Trigonal MnGe2SeTe2 from first principles

This crystal was built from SnGe2SeTe2 (P3m1; itself made from GeTe by substitution) by replacing Sn by Mn.

The geometry is from r2SCAN+rVV10 (our DFT code, 500 eV cutoff) under symmetry constraints. Single-point runs followed with the hybrid HSE06 (our DFT code). Values from rVV10 (our DFT code) follow a separate relaxation.

Computing times, on virtual CPUs of a shared Intel Xeon server
Method | k-points | One run
r2SCAN+rVV10 (our DFT code) | 7×7×2 | 84 s on 1 CPU
rVV10 (our DFT code) | 7×7×2 | 78 s on 1 CPU
SCAN+rVV10 (VASP) | 7×7×2 | not given
r2SCAN+rVV10 (our DFT code, second run) | 7×7×2 | 58 s on 1 CPU
r2SCAN50 (our DFT code) | 4×4×1 | 3.5 min on 1 CPU
HSE06 (our DFT code) | 5×5×2 | 1.9 min on 2 CPUs
One run is the wall time to compute the 6-atom cell from scratch, at fixed geometry with those k-points, plus any analysis of its bands, orbitals and charges, which differs between methods. Semilocal runs correct the energies, forces and stresses of HSE06 (our DFT code) for a coarse k-mesh, and a single run's time leaves them out.

Spin-orbit coupling is left out of the properties listed below, though the crystal holds Te. The formation energy's elemental references include antiferromagnetic fcc Mn. The HSE06 k-mesh is coarse, which can put its gap about 0.1 eV off. Bulk MnGe2SeTe2 was computed with parallel spins. At its relaxed geometry under rVV10, the lower of two antiparallel starts ends about 55 meV per magnetic atom lower, so the moment, gap and stability given are not the ground state's. A review of the runs doubts the band gap from r2SCAN50 (our DFT code), as the k-mesh, or the interpolation on it, may be too coarse.

The crystal is trigonal (P3m1). Its primitive cell in fractional coordinates:
a, b, c = 4.097, 4.097, 10.123 Å; α, β, γ = 90°, 90°, 120°
Ge 0 0 0.9849
Ge 0.6667 0.3333 0.3323
Se 0.6667 0.3333 0.7998
Mn 0.3333 0.6667 0.6827
Te 0 0 0.4943
Te 0.3333 0.6667 0.1429

Property | r2SCAN+rVV10 | HSE06 | rVV10
Band gap (eV) | 0.02 | 0.29 | 0.18
Formation energy (eV/atom) | −0.253 | n/a | −0.111
Spin moment per atom (μB) | 0.83 | 0.83 | 0.83
Volume per atom (Å³) | 24.53 | n/a | 26.10

The r2SCAN+rVV10 gap is so narrow that the bands may be crossed or inverted. r2SCAN50 typically makes a semiconductor's gap 2.2 eV too wide. The hybrid r2SCAN50 in our DFT code disagrees on the band gap, giving 1.85 eV.

At 0 K, r2SCAN+rVV10 finds no imaginary vibration at the zone centre, though rVV10 finds almost no stiffness against one strain.